Relaxed structures: LaRhGe

The outermost plane of Ge on both faces of a (11-20) film of LaRhGe was replaced by Si, Sn or Pb. The film has 24 atoms in its cell. They relaxed, at the in-plane lattice that an earlier step gave it.

A (11-20) film of LaRhGe, about 8 Å thick (on the ordered crystal's own axes), relaxed in PBEsol:
24
Lattice="8.2959 0 0 0 7.3584 0 0 0 19.3726" pbc="T T F"
Ge 2.074 1.046 6.256
Ge 6.222 6.313 6.256
La 0 3.679 6.718
La 4.148 3.679 6.718
Rh 6.222 1.32 6.785
Rh 2.074 6.039 6.785
Rh 2.074 2.378 8.305
Rh 6.222 4.98 8.305
La 0 0 8.447
La 4.148 0 8.447
Ge 6.222 2.519 8.861
Ge 2.074 4.839 8.861
Ge 2.074 1.16 10.512
Ge 6.222 6.198 10.512
La 0 3.679 10.925
La 4.148 3.679 10.925
Rh 6.222 1.301 11.068
Rh 2.074 6.057 11.068
Rh 2.074 2.359 12.588
Rh 6.222 4.999 12.588
La 0 0 12.655
La 4.148 0 12.655
Ge 6.222 2.634 13.116
Ge 2.074 4.725 13.116

A (11-20) film of LaRhGe, about 8 Å thick (on the ordered crystal's own axes), relaxed in r2SCAN:
24
Lattice="8.2959 0 0 0 7.3584 0 0 0 19.3726" pbc="T T F"
Ge 2.074 1.059 6.216
Ge 6.222 6.3 6.216
La 0 3.679 6.63
La 4.148 3.679 6.63
Rh 6.222 1.318 6.74
Rh 2.074 6.04 6.74
Rh 2.074 2.354 8.295
Rh 6.222 5.004 8.295
La 0 0 8.443
La 4.148 0 8.443
Ge 6.222 2.533 8.82
Ge 2.074 4.825 8.82
Ge 2.074 1.146 10.552
Ge 6.222 6.212 10.552
La 0 3.679 10.929
La 4.148 3.679 10.929
Rh 6.222 1.325 11.078
Rh 2.074 6.033 11.078
Rh 2.074 2.361 12.633
Rh 6.222 4.997 12.633
La 0 0 12.743
La 4.148 0 12.743
Ge 6.222 2.62 13.156
Ge 2.074 4.738 13.156

A (11-20) film of LaRhGe, about 8 Å thick (on the ordered crystal's own axes), with Si for the outermost Ge, relaxed in PBEsol:
24
Lattice="8.2959 0 0 0 7.3584 0 0 0 19.8595" pbc="T T F"
Si 2.074 1.043 6.644
Si 6.222 6.315 6.644
Rh 6.222 1.232 7
La 0 3.679 6.982
La 4.148 3.679 6.982
Rh 2.074 6.126 7
Rh 2.074 2.376 8.533
Rh 6.222 4.982 8.533
La 0 0 8.742
La 4.148 0 8.742
Ge 6.222 2.49 9.07
Ge 2.074 4.869 9.07
Ge 2.074 1.19 10.79
Ge 6.222 6.169 10.79
La 0 3.679 11.118
La 4.148 3.679 11.118
Rh 6.222 1.303 11.327
Rh 2.074 6.055 11.327
La 0 0 12.877
La 4.148 0 12.877
Rh 2.074 2.447 12.859
Rh 6.222 4.911 12.859
Si 6.222 2.636 13.216
Si 2.074 4.722 13.216

A (11-20) film of LaRhGe, about 8 Å thick (on the ordered crystal's own axes), with Si for the outermost Ge, relaxed in r2SCAN:
24
Lattice="8.2959 0 0 0 7.3584 0 0 0 19.8595" pbc="T T F"
Si 2.074 1.036 6.598
Si 6.222 6.323 6.598
Rh 6.222 1.236 6.949
La 0 3.679 6.905
La 4.148 3.679 6.905
Rh 2.074 6.122 6.949
Rh 2.074 2.351 8.495
Rh 6.222 5.008 8.495
La 0 0 8.747
La 4.148 0 8.747
Ge 6.222 2.498 9.036
Ge 2.074 4.861 9.036
Ge 2.074 1.182 10.823
Ge 6.222 6.177 10.823
La 0 3.679 11.112
La 4.148 3.679 11.112
Rh 6.222 1.328 11.364
Rh 2.074 6.03 11.364
Rh 2.074 2.443 12.91
Rh 6.222 4.915 12.91
La 0 0 12.955
La 4.148 0 12.955
Si 6.222 2.643 13.262
Si 2.074 4.715 13.262

A (11-20) film of LaRhGe, about 8 Å thick (on the ordered crystal's own axes), with Sn for the outermost Ge, relaxed in PBEsol:
24
Lattice="8.2959 0 0 0 7.3584 0 0 0 19.8595" pbc="T T F"
Sn 2.074 0.97 6.165
Sn 6.222 6.389 6.165
La 0 3.679 6.892
La 4.148 3.679 6.892
Rh 6.222 1.522 7.016
Rh 2.074 5.836 7.016
La 0 0 8.645
La 4.148 0 8.645
Rh 2.074 2.328 8.564
Rh 6.222 5.03 8.564
Ge 6.222 2.594 9.134
Ge 2.074 4.764 9.134
Ge 2.074 1.085 10.725
Ge 6.222 6.274 10.725
La 0 3.679 11.215
La 4.148 3.679 11.215
Rh 6.222 1.351 11.296
Rh 2.074 6.008 11.296
Rh 2.074 2.157 12.844
Rh 6.222 5.202 12.844
La 0 0 12.967
La 4.148 0 12.967
Sn 6.222 2.71 13.695
Sn 2.074 4.649 13.695

A (11-20) film of LaRhGe, about 8 Å thick (on the ordered crystal's own axes), with Sn for the outermost Ge, relaxed in r2SCAN:
24
Lattice="8.2959 0 0 0 7.3584 0 0 0 19.8595" pbc="T T F"
Sn 2.074 0.96 6.101
Sn 6.222 6.398 6.101
La 0 3.679 6.777
La 4.148 3.679 6.777
Rh 6.222 1.545 6.962
Rh 2.074 5.814 6.962
La 0 0 8.635
La 4.148 0 8.635
Rh 2.074 2.269 8.579
Rh 6.222 5.09 8.579
Ge 6.222 2.641 9.076
Ge 2.074 4.717 9.076
Ge 2.074 1.038 10.783
Ge 6.222 6.32 10.783
La 0 3.679 11.225
La 4.148 3.679 11.225
Rh 6.222 1.41 11.28
Rh 2.074 5.948 11.28
Rh 2.074 2.134 12.898
Rh 6.222 5.224 12.898
La 0 0 13.082
La 4.148 0 13.082
Sn 6.222 2.719 13.759
Sn 2.074 4.639 13.759

A (11-20) film of LaRhGe, about 8 Å thick (on the ordered crystal's own axes), with Pb for the outermost Ge, relaxed in PBEsol:
24
Lattice="8.2959 0 0 0 7.3584 0 0 0 19.8595" pbc="T T F"
Pb 2.074 0.934 6.002
Pb 6.222 6.425 6.002
La 0 3.679 6.906
La 4.148 3.679 6.906
Rh 6.222 1.575 7.025
Rh 2.074 5.783 7.025
La 0 0 8.615
La 4.148 0 8.615
Rh 2.074 2.322 8.569
Rh 6.222 5.037 8.569
Ge 6.222 2.613 9.154
Ge 2.074 4.745 9.154
Ge 2.074 1.066 10.705
Ge 6.222 6.293 10.705
La 0 3.679 11.245
La 4.148 3.679 11.245
Rh 6.222 1.357 11.291
Rh 2.074 6.001 11.291
Rh 2.074 2.104 12.835
Rh 6.222 5.254 12.835
La 0 0 12.954
La 4.148 0 12.954
Pb 6.222 2.745 13.858
Pb 2.074 4.613 13.858

A (11-20) film of LaRhGe, about 8 Å thick (on the ordered crystal's own axes), with Pb for the outermost Ge, relaxed in r2SCAN:
24
Lattice="8.2959 0 0 0 7.3584 0 0 0 19.8595" pbc="T T F"
Pb 2.074 0.914 5.929
Pb 6.222 6.444 5.929
La 0 3.679 6.787
La 4.148 3.679 6.787
Rh 6.222 1.6 6.968
Rh 2.074 5.758 6.968
La 0 0 8.604
La 4.148 0 8.604
Rh 2.074 2.253 8.593
Rh 6.222 5.106 8.593
Ge 6.222 2.668 9.091
Ge 2.074 4.69 9.091
Ge 2.074 1.011 10.768
Ge 6.222 6.347 10.768
Rh 6.222 1.427 11.266
La 0 3.679 11.255
La 4.148 3.679 11.255
Rh 2.074 5.932 11.266
Rh 2.074 2.079 12.892
Rh 6.222 5.28 12.892
La 0 0 13.073
La 4.148 0 13.073
Pb 6.222 2.765 13.931
Pb 2.074 4.593 13.931
